Relaxed structures: CaYPt2

The outermost plane of Ca on both faces of a (110) film of CaYPt2 was replaced by Sc, Cd or Ba. The film has 28 atoms in its cell. They relaxed, at the in-plane lattice that an earlier step gave it.

A (110) film of CaYPt2, about 10 Å thick (on the ordered crystal's own axes), relaxed in PBEsol:
28
Lattice="10.5617 0 0 0 5.7639 0 0 0 21.5851" pbc="T T F"
Ca 5.205 1.431 6.374
Pt 8.089 1.374 6.678
Y 7.485 4.22 6.741
Pt 4.736 4.36 6.854
Ca 0.038 2.547 7.823
Pt 9.923 5.453 7.884
Pt 2.936 2.579 8.002
Y 2.265 5.4 8.035
Pt 4.672 0.81 9.195
Y 7.6 0.922 9.342
Pt 8.246 3.791 9.372
Ca 5.298 3.713 9.517
Y 2.334 2.199 10.793
Pt 9.967 2.199 10.793
Ca 0.001 5.081 10.793
Pt 2.918 5.081 10.793
Ca 5.298 0.686 12.068
Pt 8.246 0.607 12.213
Y 7.6 3.476 12.243
Pt 4.672 3.589 12.39
Pt 2.936 1.819 13.583
Y 2.265 4.762 13.55
Pt 9.923 4.709 13.701
Ca 0.038 1.851 13.762
Pt 4.736 0.038 14.731
Y 7.485 0.179 14.844
Pt 8.089 3.024 14.907
Ca 5.205 2.967 15.211

A (110) film of CaYPt2, about 10 Å thick (on the ordered crystal's own axes), relaxed in r2SCAN:
28
Lattice="10.5617 0 0 0 5.7639 0 0 0 21.5851" pbc="T T F"
Ca 5.202 1.315 6.322
Pt 8.097 1.299 6.594
Y 7.487 4.143 6.663
Pt 4.719 4.228 6.685
Ca 0.039 2.501 7.775
Pt 9.952 5.403 7.828
Pt 2.924 2.524 7.949
Y 2.278 5.358 7.994
Pt 4.681 0.851 9.24
Y 7.597 0.92 9.311
Pt 8.239 3.789 9.343
Ca 5.294 3.747 9.447
Y 2.322 2.199 10.793
Pt 9.961 2.199 10.793
Pt 2.911 5.081 10.793
Ca 10.558 5.081 10.793
Ca 5.294 0.651 12.139
Pt 8.239 0.609 12.242
Pt 4.681 3.547 12.346
Y 7.597 3.478 12.274
Pt 2.924 1.874 13.637
Y 2.278 4.804 13.592
Ca 0.039 1.897 13.811
Pt 9.952 4.759 13.758
Pt 4.719 0.17 14.9
Y 7.487 0.255 14.922
Pt 8.097 3.099 14.991
Ca 5.202 3.083 15.263

A (110) film of CaYPt2, about 10 Å thick (on the ordered crystal's own axes), with Sc for the outermost Ca, relaxed in PBEsol:
28
Lattice="10.5617 0 0 0 5.7639 0 0 0 21.8407" pbc="T T F"
Y 7.45 4.241 6.793
Sc 5.282 1.327 6.931
Pt 7.895 1.363 6.858
Pt 4.718 4.394 6.922
Ca 0.038 2.535 7.91
Pt 9.891 5.471 7.975
Pt 2.98 2.551 8.072
Y 2.277 5.408 8.115
Pt 4.691 0.807 9.392
Pt 8.268 3.742 9.426
Y 7.65 0.864 9.552
Ca 5.323 3.706 9.579
Y 2.337 2.199 10.92
Pt 10.004 2.199 10.92
Ca 0.01 5.081 10.92
Pt 2.925 5.081 10.92
Ca 5.323 0.692 12.261
Y 7.65 3.535 12.289
Pt 8.268 0.657 12.415
Pt 4.691 3.591 12.449
Y 2.277 4.754 13.725
Pt 2.98 1.847 13.769
Ca 0.038 1.863 13.93
Pt 9.891 4.691 13.865
Pt 4.718 0.005 14.919
Sc 5.282 3.071 14.91
Y 7.45 0.158 15.048
Pt 7.895 3.035 14.983

A (110) film of CaYPt2, about 10 Å thick (on the ordered crystal's own axes), with Sc for the outermost Ca, relaxed in r2SCAN:
28
Lattice="10.5617 0 0 0 5.7639 0 0 0 21.8407" pbc="T T F"
Y 7.454 4.163 6.724
Pt 7.897 1.285 6.769
Pt 4.707 4.304 6.795
Sc 5.275 1.237 6.891
Ca 0.037 2.495 7.855
Pt 9.917 5.423 7.915
Pt 2.965 2.503 8.021
Y 2.278 5.368 8.071
Pt 4.705 0.836 9.408
Pt 8.266 3.75 9.413
Y 7.65 0.873 9.515
Ca 5.319 3.733 9.526
Y 2.321 2.199 10.92
Pt 10.005 2.199 10.92
Ca 0.011 5.081 10.92
Pt 2.927 5.081 10.92
Ca 5.319 0.665 12.315
Y 7.65 3.525 12.326
Pt 8.266 0.648 12.427
Pt 4.705 3.562 12.432
Pt 2.965 1.895 13.82
Y 2.278 4.794 13.77
Pt 9.917 4.739 13.926
Ca 0.037 1.904 13.985
Sc 5.275 3.161 14.95
Pt 4.707 0.094 15.046
Y 7.454 0.235 15.117
Pt 7.897 3.113 15.072

A (110) film of CaYPt2, about 10 Å thick (on the ordered crystal's own axes), with Cd for the outermost Ca, relaxed in PBEsol:
28
Lattice="10.5617 0 0 0 5.7639 0 0 0 21.8407" pbc="T T F"
Cd 5.32 1.468 6.806
Y 7.419 4.178 6.833
Pt 8.073 1.312 6.854
Pt 4.739 4.403 6.959
Ca 0.047 2.532 7.944
Pt 9.921 5.437 8.002
Pt 2.974 2.583 8.079
Y 2.284 5.394 8.128
Pt 4.632 0.806 9.393
Y 7.59 0.887 9.501
Pt 8.241 3.77 9.454
Ca 5.277 3.707 9.609
Y 2.339 2.199 10.92
Pt 9.937 2.199 10.92
Pt 2.898 5.081 10.92
Ca 10.558 5.081 10.92
Ca 5.277 0.691 12.231
Y 7.59 3.512 12.34
Pt 8.241 0.628 12.387
Pt 4.632 3.592 12.448
Y 2.284 4.768 13.713
Pt 2.974 1.815 13.762
Pt 9.921 4.726 13.839
Ca 0.047 1.866 13.897
Pt 4.739 5.759 14.882
Y 7.419 0.22 15.008
Cd 5.32 2.931 15.034
Pt 8.073 3.087 14.987

A (110) film of CaYPt2, about 10 Å thick (on the ordered crystal's own axes), with Cd for the outermost Ca, relaxed in r2SCAN:
28
Lattice="10.5617 0 0 0 5.7639 0 0 0 21.8407" pbc="T T F"
Cd 5.28 1.245 6.746
Pt 8.069 1.227 6.774
Y 7.407 4.08 6.759
Pt 4.713 4.195 6.764
Ca 0.05 2.487 7.891
Pt 9.962 5.388 7.943
Pt 2.96 2.501 8.031
Y 2.324 5.355 8.077
Pt 8.24 3.775 9.425
Pt 4.66 0.865 9.462
Y 7.59 0.894 9.471
Ca 5.275 3.752 9.526
Y 2.312 2.199 10.92
Pt 9.929 2.199 10.92
Ca 0.002 5.081 10.92
Pt 2.902 5.081 10.92
Ca 5.275 0.646 12.315
Pt 8.24 0.623 12.416
Pt 4.66 3.533 12.378
Y 7.59 3.504 12.37
Pt 2.96 1.898 13.81
Y 2.324 4.807 13.764
Ca 0.05 1.911 13.95
Pt 9.962 4.774 13.897
Pt 4.713 0.204 15.077
Y 7.407 0.318 15.081
Cd 5.28 3.153 15.095
Pt 8.069 3.172 15.067

A (110) film of CaYPt2, about 10 Å thick (on the ordered crystal's own axes), with Ba for the outermost Ca, relaxed in PBEsol:
28
Lattice="10.5617 0 0 0 5.7639 0 0 0 21.8407" pbc="T T F"
Ba 5.066 1.499 6.007
Pt 8.137 1.406 6.747
Y 7.521 4.224 6.937
Pt 4.746 4.435 7.049
Ca 0.042 2.572 7.965
Pt 9.924 5.476 8.017
Pt 2.936 2.601 8.152
Y 2.249 5.421 8.196
Pt 4.705 0.801 9.242
Y 7.598 0.971 9.418
Pt 8.244 3.832 9.562
Ca 5.302 3.703 9.707
Y 2.344 2.199 10.92
Pt 9.978 2.199 10.92
Ca 0.01 5.081 10.92
Pt 2.934 5.081 10.92
Ca 5.302 0.695 12.134
Pt 8.244 0.567 12.279
Y 7.598 3.427 12.423
Pt 4.705 3.597 12.598
Y 2.249 4.741 13.645
Pt 2.936 1.797 13.689
Pt 9.924 4.686 13.823
Ca 0.042 1.826 13.876
Pt 4.746 5.727 14.792
Y 7.521 0.175 14.903
Pt 8.137 2.992 15.093
Ba 5.066 2.899 15.833

A (110) film of CaYPt2, about 10 Å thick (on the ordered crystal's own axes), with Ba for the outermost Ca, relaxed in r2SCAN:
28
Lattice="10.5617 0 0 0 5.7639 0 0 0 21.8407" pbc="T T F"
Ba 5.048 1.407 5.865
Pt 8.149 1.342 6.661
Y 7.523 4.159 6.866
Pt 4.728 4.323 6.905
Ca 0.047 2.526 7.913
Pt 9.95 5.426 7.959
Pt 2.927 2.549 8.097
Y 2.264 5.382 8.156
Pt 4.713 0.827 9.273
Y 7.596 0.957 9.383
Pt 8.238 3.816 9.53
Ca 5.299 3.726 9.656
Y 2.339 2.199 10.92
Pt 9.976 2.199 10.92
Ca 0.002 5.081 10.92
Pt 2.926 5.081 10.92
Ca 5.299 0.673 12.185
Pt 8.238 0.582 12.311
Y 7.596 3.442 12.458
Pt 4.713 3.572 12.568
Pt 2.927 1.849 13.744
Y 2.264 4.78 13.684
Ca 0.047 1.872 13.928
Pt 9.95 4.737 13.882
Pt 4.728 0.075 14.936
Y 7.523 0.239 14.975
Pt 8.149 3.056 15.18
Ba 5.048 2.992 15.976
